Relaxed structures: CaFCl

Hydrostatic pressure was applied to CaFCl. The atoms and the lattice relaxed at each pressure.

CaFCl (P4/nmm), relaxed in r2SCAN+rVV10 (VASP):
{"group": "P4/nmm", "origin": 2, "cell": {"a": 3.859, "c": 6.788}, "sites": [["Ca", "2c", 0.25, 0.25, 0.804], ["Cl", "2c", 0.25, 0.25, 0.3554], ["F", "2a", 0.25, 0.75, 0]]}

CaFCl (P4/nmm), relaxed in PBE (CP2K):
{"group": "P4/nmm", "origin": 2, "cell": {"a": 3.951, "c": 6.852}, "sites": [["Ca", "2c", 0.25, 0.25, 0.8033], ["Cl", "2c", 0.25, 0.25, 0.3573], ["F", "2a", 0.25, 0.75, 0]]}

CaFCl (P4/nmm), at 2.5 GPa, relaxed in PBEsol (VASP):
{"group": "P4/nmm", "origin": 2, "cell": {"a": 3.811, "c": 6.638}, "sites": [["Ca", "2c", 0.25, 0.25, 0.8011], ["Cl", "2c", 0.25, 0.25, 0.3589], ["F", "2a", 0.25, 0.75, 0]]}

CaFCl (P4/nmm), at 2.5 GPa, relaxed in r2SCAN+rVV10 (VASP):
{"group": "P4/nmm", "origin": 2, "cell": {"a": 3.82, "c": 6.686}, "sites": [["Ca", "2c", 0.25, 0.25, 0.8017], ["Cl", "2c", 0.25, 0.25, 0.3571], ["F", "2a", 0.25, 0.75, 0]]}

CaFCl (P4/nmm), at 2.5 GPa, relaxed in PBE (CP2K):
{"group": "P4/nmm", "origin": 2, "cell": {"a": 3.902, "c": 6.736}, "sites": [["Ca", "2c", 0.25, 0.25, 0.8007], ["Cl", "2c", 0.25, 0.25, 0.359], ["F", "2a", 0.25, 0.75, 0]]}

CaFCl (P4/nmm), at 5 GPa, relaxed in PBEsol (VASP):
{"group": "P4/nmm", "origin": 2, "cell": {"a": 3.774, "c": 6.56}, "sites": [["Ca", "2c", 0.25, 0.25, 0.7992], ["Cl", "2c", 0.25, 0.25, 0.3598], ["F", "2a", 0.25, 0.75, 0]]}

CaFCl (P4/nmm), at 5 GPa, relaxed in r2SCAN+rVV10 (VASP):
{"group": "P4/nmm", "origin": 2, "cell": {"a": 3.785, "c": 6.602}, "sites": [["Ca", "2c", 0.25, 0.25, 0.7997], ["Cl", "2c", 0.25, 0.25, 0.358], ["F", "2a", 0.25, 0.75, 0]]}

CaFCl (P4/nmm), at 5 GPa, relaxed in PBE (CP2K):
{"group": "P4/nmm", "origin": 2, "cell": {"a": 3.858, "c": 6.655}, "sites": [["Ca", "2c", 0.25, 0.25, 0.7989], ["Cl", "2c", 0.25, 0.25, 0.3599], ["F", "2a", 0.25, 0.75, 0]]}

CaFCl (P4/nmm), at 10 GPa, relaxed in PBEsol (VASP):
{"group": "P4/nmm", "origin": 2, "cell": {"a": 3.709, "c": 6.446}, "sites": [["Ca", "2c", 0.25, 0.25, 0.7964], ["Cl", "2c", 0.25, 0.25, 0.3608], ["F", "2a", 0.25, 0.75, 0]]}

CaFCl (P4/nmm), at 10 GPa, relaxed in r2SCAN+rVV10 (VASP):
{"group": "P4/nmm", "origin": 2, "cell": {"a": 3.724, "c": 6.486}, "sites": [["Ca", "2c", 0.25, 0.25, 0.7969], ["Cl", "2c", 0.25, 0.25, 0.3591], ["F", "2a", 0.25, 0.75, 0]]}

CaFCl (P4/nmm), at 10 GPa, relaxed in PBE (CP2K):
{"group": "P4/nmm", "origin": 2, "cell": {"a": 3.784, "c": 6.535}, "sites": [["Ca", "2c", 0.25, 0.25, 0.7962], ["Cl", "2c", 0.25, 0.25, 0.3608], ["F", "2a", 0.25, 0.75, 0]]}
